Co2PtGeSi2 (P4/mmm)

This crystal was derived from Co2NiGeSi2 (P4/mmm; itself made from CoSi by substitution) by replacing Ni by Pt.

Method
The geometry is from PBEsol (VASP, 500 eV cutoff) under symmetry constraints. Single-point runs followed with MS0 (VASP). Values from r2SCAN (GPAW) follow a separate relaxation.

Computing times, on virtual CPUs of a shared Intel Xeon server
Method | k-points | One run
PBEsol (VASP) | 13×13×4 | not given
MS0 (VASP) | 13×13×4 | not given
r2SCAN (GPAW) | 13×13×4 | 1.7 min on 8 CPUs
RPA@PBEsol (VASP) | n/a | not given
One run is the wall time to compute the 6-atom cell from scratch, at fixed geometry with those k-points, plus any analysis of its bands, orbitals and charges, which differs between methods. The RPA's time for a cell covers about twenty starts of its program, on the primitive cell and several k-meshes, which count as one run.

A machine-learned potential finds that this structure, once disturbed, distorts and gains at least 139 meV per atom. The properties listed below are for a state with no moment on Co. MS0 is the first meta-GGA “made simple”. The density of states is a broadened average over interpolated bands, and can be 20% or more from the value at the Fermi level itself.

Structure
The crystal is tetragonal (P4/mmm). Its primitive cell in POSCAR format:
Co2PtGeSi2
1.0
2.9026 0 0
0 2.9026 0
0 0 8.7429
Si Co Pt Ge
2 2 1 1
Direct
0.5 0.5 0.1886
0.5 0.5 0.8114
0 0 0.3137
0 0 0.6863
0 0 0
0.5 0.5 0.5

Properties
Property | PBEsol | MS0 | r2SCAN
Formation energy (eV/atom) | −0.299 | n/a | −0.049
Volume per atom (Å³) | 12.28 | n/a | 12.37
Density of states at E_F (states/eV per atom) | 0.67 | 0.56 | 0.60

It has no band gap in PBEsol, and the states at the Fermi level are mainly Co d. The machine-learned potential MACE-MPA-0 has no result, as it relaxes the crystal to another structure.

Stability
The RPA's numerical error is about 5 meV per atom in a crystal with a clear gap and 15 in one without (40 in a magnetic metal), or at times three times that, so it doesn't resolve smaller differences. Its formation energies count from magnetic elements whose own energies can be 0.1 to 0.2 eV per atom off. In RPA@PBEsol (VASP), at the PBEsol geometry and so with some strain energy, this crystal's formation energy from the elements is −0.077 eV/atom.